Relaxed structures: SrTiO3

In SrTiO3 at 4.5 GPa, every Ti atom was replaced by Mn, Zr or Hf. Each began in the structure of SrTiO3, and the atoms and the lattice relaxed at 4.5 GPa within its symmetry.

SrTiO3 (Pm-3m), at 4.5 GPa, relaxed in r2SCAN (our DFT code):
{"group": "Pm-3m", "cell": {"a": 3.878}, "sites": [["O", "3c", 0, 0.5, 0.5], ["Sr", "1a", 0, 0, 0], ["Ti", "1b", 0.5, 0.5, 0.5]]}

SrTiO3 (Pm-3m), at 4.5 GPa, relaxed in rVV10 (our DFT code):
{"group": "Pm-3m", "cell": {"a": 3.912}, "sites": [["O", "3c", 0, 0.5, 0.5], ["Sr", "1a", 0, 0, 0], ["Ti", "1b", 0.5, 0.5, 0.5]]}

SrTiO3 (Pm-3m), at 4.5 GPa, relaxed in rSCAN (VASP):
{"group": "Pm-3m", "cell": {"a": 3.883}, "sites": [["O", "3c", 0, 0.5, 0.5], ["Sr", "1a", 0, 0, 0], ["Ti", "1b", 0.5, 0.5, 0.5]]}

SrTiO3 (Pm-3m), at 4.5 GPa, relaxed in LDA (SIESTA):
{"group": "Pm-3m", "cell": {"a": 3.836}, "sites": [["O", "3c", 0, 0.5, 0.5], ["Sr", "1a", 0, 0, 0], ["Ti", "1b", 0.5, 0.5, 0.5]]}

SrMnO3 (Pm-3m), at 4.5 GPa, spin-polarized, relaxed in r2SCAN (our DFT code):
{"group": "Pm-3m", "cell": {"a": 3.773}, "sites": [["Mn", "1b", 0.5, 0.5, 0.5], ["O", "3c", 0, 0.5, 0.5], ["Sr", "1a", 0, 0, 0]]}

SrMnO3 (Pm-3m), at 4.5 GPa, spin-polarized, relaxed in PBEsol (Quantum ESPRESSO):
{"group": "Pm-3m", "cell": {"a": 3.757}, "sites": [["Mn", "1b", 0.5, 0.5, 0.5], ["O", "3c", 0, 0.5, 0.5], ["Sr", "1a", 0, 0, 0]]}

SrMnO3 (Pm-3m), at 4.5 GPa, spin-polarized, relaxed in rVV10 (our DFT code):
{"group": "Pm-3m", "cell": {"a": 3.814}, "sites": [["Mn", "1b", 0.5, 0.5, 0.5], ["O", "3c", 0, 0.5, 0.5], ["Sr", "1a", 0, 0, 0]]}

SrMnO3 (Pm-3m), at 4.5 GPa, spin-polarized, relaxed in rSCAN (VASP):
{"group": "Pm-3m", "cell": {"a": 3.777}, "sites": [["Mn", "1b", 0.5, 0.5, 0.5], ["O", "3c", 0, 0.5, 0.5], ["Sr", "1a", 0, 0, 0]]}

SrMnO3 (Pm-3m), at 4.5 GPa, spin-polarized, relaxed in LDA (SIESTA):
{"group": "Pm-3m", "cell": {"a": 3.727}, "sites": [["Mn", "1b", 0.5, 0.5, 0.5], ["O", "3c", 0, 0.5, 0.5], ["Sr", "1a", 0, 0, 0]]}

SrZrO3 (Pm-3m), at 4.5 GPa, relaxed in r2SCAN (our DFT code):
{"group": "Pm-3m", "cell": {"a": 4.112}, "sites": [["O", "3c", 0, 0.5, 0.5], ["Sr", "1a", 0, 0, 0], ["Zr", "1b", 0.5, 0.5, 0.5]]}

SrZrO3 (Pm-3m), at 4.5 GPa, relaxed in PBEsol (Quantum ESPRESSO):
{"group": "Pm-3m", "cell": {"a": 4.095}, "sites": [["O", "3c", 0, 0.5, 0.5], ["Sr", "1a", 0, 0, 0], ["Zr", "1b", 0.5, 0.5, 0.5]]}

SrZrO3 (Pm-3m), at 4.5 GPa, relaxed in rVV10 (our DFT code):
{"group": "Pm-3m", "cell": {"a": 4.143}, "sites": [["O", "3c", 0, 0.5, 0.5], ["Sr", "1a", 0, 0, 0], ["Zr", "1b", 0.5, 0.5, 0.5]]}

SrZrO3 (Pm-3m), at 4.5 GPa, relaxed in rSCAN (VASP):
{"group": "Pm-3m", "cell": {"a": 4.109}, "sites": [["O", "3c", 0, 0.5, 0.5], ["Sr", "1a", 0, 0, 0], ["Zr", "1b", 0.5, 0.5, 0.5]]}

SrZrO3 (Pm-3m), at 4.5 GPa, relaxed in LDA (SIESTA):
{"group": "Pm-3m", "cell": {"a": 4.071}, "sites": [["O", "3c", 0, 0.5, 0.5], ["Sr", "1a", 0, 0, 0], ["Zr", "1b", 0.5, 0.5, 0.5]]}

SrHfO3 (Pm-3m), at 4.5 GPa, relaxed in r2SCAN (our DFT code):
{"group": "Pm-3m", "cell": {"a": 4.085}, "sites": [["Hf", "1b", 0.5, 0.5, 0.5], ["O", "3c", 0, 0.5, 0.5], ["Sr", "1a", 0, 0, 0]]}

SrHfO3 (Pm-3m), at 4.5 GPa, relaxed in PBEsol (Quantum ESPRESSO):
{"group": "Pm-3m", "cell": {"a": 4.067}, "sites": [["Hf", "1b", 0.5, 0.5, 0.5], ["O", "3c", 0, 0.5, 0.5], ["Sr", "1a", 0, 0, 0]]}

SrHfO3 (Pm-3m), at 4.5 GPa, relaxed in rVV10 (our DFT code):
{"group": "Pm-3m", "cell": {"a": 4.122}, "sites": [["Hf", "1b", 0.5, 0.5, 0.5], ["O", "3c", 0, 0.5, 0.5], ["Sr", "1a", 0, 0, 0]]}

SrHfO3 (Pm-3m), at 4.5 GPa, relaxed in rSCAN (VASP):
{"group": "Pm-3m", "cell": {"a": 4.068}, "sites": [["Hf", "1b", 0.5, 0.5, 0.5], ["O", "3c", 0, 0.5, 0.5], ["Sr", "1a", 0, 0, 0]]}

SrHfO3 (Pm-3m), at 4.5 GPa, relaxed in LDA (SIESTA):
{"group": "Pm-3m", "cell": {"a": 4.035}, "sites": [["Hf", "1b", 0.5, 0.5, 0.5], ["O", "3c", 0, 0.5, 0.5], ["Sr", "1a", 0, 0, 0]]}
